Relaxed structures: Mo2S3Se

The amount of P in Mo2S3Se was varied, by putting it in place of one S atom (site 3 of 3) in cells of 24 and 12 atoms. In each cell the atoms and the lattice relaxed.

P substituting for S (site 3 of 3) in Mo2S3Se (Pmn21), 8.33% P, relaxed in PBE+D3(BJ) (VASP):
24
Lattice="3.1919 0.0123 -5.522 -3.1919 0.0123 -5.522 0 12.037 -0.0278" pbc="T T T"
Mo 0.002 12.025 -10.167
S -0.013 4.525 -10.12
S 0.003 7.612 -10.12
S -1.596 4.513 -7.378
S 1.596 4.519 -7.362
S -1.596 7.597 -7.356
P 1.596 7.624 -7.356
Mo -1.596 12.02 -7.404
Mo 1.596 12.033 -7.405
Se 0.013 10.299 -6.499
S -0.004 1.516 -6.45
Mo -0.002 6.06 -6.44
S 0.013 4.513 -4.598
S -0.003 7.599 -4.598
Mo -0.002 12.012 -4.645
Se -1.596 1.706 -3.698
Se 1.596 1.7 -3.694
Mo -1.596 6.056 -3.681
Mo 1.596 6.062 -3.681
S -1.596 10.49 -3.716
S 1.596 10.492 -3.725
Se -0.013 10.286 -0.977
S 0.004 1.504 -0.928
Mo 0.002 6.048 -0.918

P substituting for S (site 3 of 3) in Mo2S3Se (Pmn21), 16.7% P, relaxed in PBE+D3(BJ) (VASP):
12
Lattice="3.2062 0 0 0 -0.3724 5.5315 0 -11.8255 0.8281" pbc="T T T"
Mo 0 -0.107 0.512
S 1.603 -1.672 1.328
S 0 -7.477 1.644
S 0 -4.408 1.857
Se 1.603 -10.273 2.38
Mo 1.603 -5.994 2.656
Mo 1.603 -0.299 3.28
Se 0 -2.078 4.096
S 1.603 -7.644 4.401
P 1.603 -4.576 4.613
S 0 -10.664 5.127
Mo 0 -6.171 5.434
